Relaxed structures: V2MoO6

Biaxial strain was applied to V2MoO6 in the (0001) plane. Positive strain is tensile. Indices refer to the conventional cell of the ordered crystal (P-31m). The atoms and the rest of the lattice relaxed, so that the only stress is the imposed one.

V2MoO6 (P-31m), +1.2% biaxial strain in the (0001) plane, spin-polarized, relaxed in r2SCAN (VASP):
{"group": "P-31m", "cell": {"a": 4.92, "c": 4.384}, "sites": [["Mo", "1b", 0, 0, 0.5], ["O", "6k", 0, 0.329, 0.2423], ["V", "2c", "1/3", "2/3", 0]]}

V2MoO6 (P-31m), +1.2% biaxial strain in the (0001) plane, spin-polarized, relaxed in PBEsol (VASP):
{"group": "P-31m", "cell": {"a": 4.88, "c": 4.386}, "sites": [["Mo", "1b", 0, 0, 0.5], ["O", "6k", 0, 0.3292, 0.2418], ["V", "2c", "1/3", "2/3", 0]]}

V2MoO6 (P-31m), +2.4% biaxial strain in the (0001) plane, spin-polarized, relaxed in r2SCAN (VASP):
{"group": "P-31m", "cell": {"a": 4.978, "c": 4.326}, "sites": [["Mo", "1b", 0, 0, 0.5], ["O", "6k", 0, 0.3287, 0.2423], ["V", "2c", "1/3", "2/3", 0]]}

V2MoO6 (P-31m), +2.4% biaxial strain in the (0001) plane, spin-polarized, relaxed in PBEsol (VASP):
{"group": "P-31m", "cell": {"a": 4.938, "c": 4.326}, "sites": [["Mo", "1b", 0, 0, 0.5], ["O", "6k", 0, 0.3291, 0.2417], ["V", "2c", "1/3", "2/3", 0]]}

V2MoO6 (P-31m), +3.6% biaxial strain in the (0001) plane, spin-polarized, relaxed in r2SCAN (VASP):
{"group": "P-31m", "cell": {"a": 5.036, "c": 4.268}, "sites": [["Mo", "1b", 0, 0, 0.5], ["O", "6k", 0, 0.3283, 0.2424], ["V", "2c", "1/3", "2/3", 0]]}

V2MoO6 (P-31m), +3.6% biaxial strain in the (0001) plane, spin-polarized, relaxed in PBEsol (VASP):
{"group": "P-31m", "cell": {"a": 4.996, "c": 4.266}, "sites": [["Mo", "1b", 0, 0, 0.5], ["O", "6k", 0, 0.329, 0.2418], ["V", "2c", "1/3", "2/3", 0]]}

V2MoO6 (P-31m), +3.6% biaxial strain in the (0001) plane, other dimensions held, spin-polarized, relaxed in r2SCAN (VASP):
{"group": "P-31m", "cell": {"a": 5.036, "c": 4.443}, "sites": [["Mo", "1b", 0, 0, 0.5], ["O", "6k", 0, 0.3269, 0.2399], ["V", "2c", "1/3", "2/3", 0]]}

V2MoO6 (P-31m), +3.6% biaxial strain in the (0001) plane, other dimensions held, spin-polarized, relaxed in PBEsol (VASP):
{"group": "P-31m", "cell": {"a": 4.996, "c": 4.447}, "sites": [["Mo", "1b", 0, 0, 0.5], ["O", "6k", 0, 0.327, 0.2391], ["V", "2c", "1/3", "2/3", 0]]}
